Tetragonal BaMn2F8 from first principles

The starting structure is that of CaCu2F8 (I422), with Cu replaced by Mn, and Ca replaced by Ba.

Method
VASP relaxed the atoms and the lattice in PBE+U, with PBE PAW potentials (F, Mn_pv, Ba_sv_GW), a 520 eV cutoff, Gaussian smearing of 0.05 eV, U = 3.9 eV on Mn d and 6×6×6 k-points along the computed cell's own vectors. r2SCAN was run once at that geometry, with no U, from the same starting spins. The spins are collinear and spin–orbit coupling is left out, so no moment has an orbital part. An atom's moment is the part within a sphere round it, so the atoms' moments needn't add up to the cell's. In a test, such moments on V to Ni lay typically 0.2 to 0.4 μB from measured ordered moments. In a test, a search of spin orders like the one below ended with antiparallel spins for three in four known antiferromagnets, and with parallel ones for seven in eight ferromagnets.

Computing times, on virtual CPUs of a shared Intel Xeon server
Method | k-points | Work | Runs | Total CPU time
PBE+U (VASP) | 6×6×6 | 1 cell of 11 atoms, relaxed | 8 | 6.8 h
r2SCAN (VASP) | 6×6×6 | 1 cell of 11 atoms, fixed geometry | 1 | 4.1 h
A total includes any relaxation, mostly from another method's geometry, and further runs for band edges, spin states, other properties or references, whose cells and meshes can differ.

A machine-learned potential finds that the relaxed structure, once disturbed, distorts and gains about 52 meV per atom or more. The PBE+U formation energy is against the pure elements, each relaxed by the same method but with no U on Mn. It includes the fitted corrections of Wang et al. (2021) that the Materials Project uses: −0.462 eV for each F and −1.668 eV for each Mn. In a test on known compounds, such values lay typically 0.05 eV per atom from measured enthalpies, and over 0.18 in one case of ten. It doesn't show whether the crystal is stable against other compounds.

Structure
The crystal is tetragonal (I422). Its 11-atom cell in fractional coordinates:
a, b, c = 7.266, 7.266, 7.266 Å; α, β, γ = 134.98°, 134.98°, 65.55°
F 0.69 0.178 0.1587
F 0.4687 0.9807 0.1587
F 0.822 0.31 0.8413
F 0.31 0.4687 0.488
F 0.0193 0.5313 0.8413
F 0.5313 0.69 0.512
F 0.178 0.0193 0.488
F 0.9807 0.822 0.512
Mn 0.75 0.25 0.5
Mn 0.25 0.75 0.5
Ba 0 0 0

Spin moments in μB, in the same order of atoms:
PBE+U: −0.01 −0.01 −0.01 0.01 −0.01 0.01 0.01 0.01 3.84 −3.84 0.00
r2SCAN: 0.01 0.01 0.01 −0.01 0.01 −0.01 −0.01 −0.01 3.75 −3.75 0.00

Results
Net spin moment of the 11-atom cell: PBE+U gives 0.00 μB, r2SCAN gives 0.00 μB
Formation energy: PBE+U gives −3.147 eV/atom
Volume: PBE+U gives 17.19 Å³ per atom

In PBE+U the state given has antiparallel spins that cancel, and a gap at the computed k-points. Its spins started with sizes of 5 μB on Mn. The crystal was first relaxed from a start with parallel spins, and two other patterns of signs were then tried at that geometry. The lower lay 8 meV per atom of Mn below the first state, so it was relaxed in its turn and is the one given. The first had parallel spins, with a net moment of 8.00 μB for this cell. So small a difference leaves the true order open. The relaxation kept the symmetry of the atoms and their starting spins. Any distortions of under 0.02 Å were then averaged out.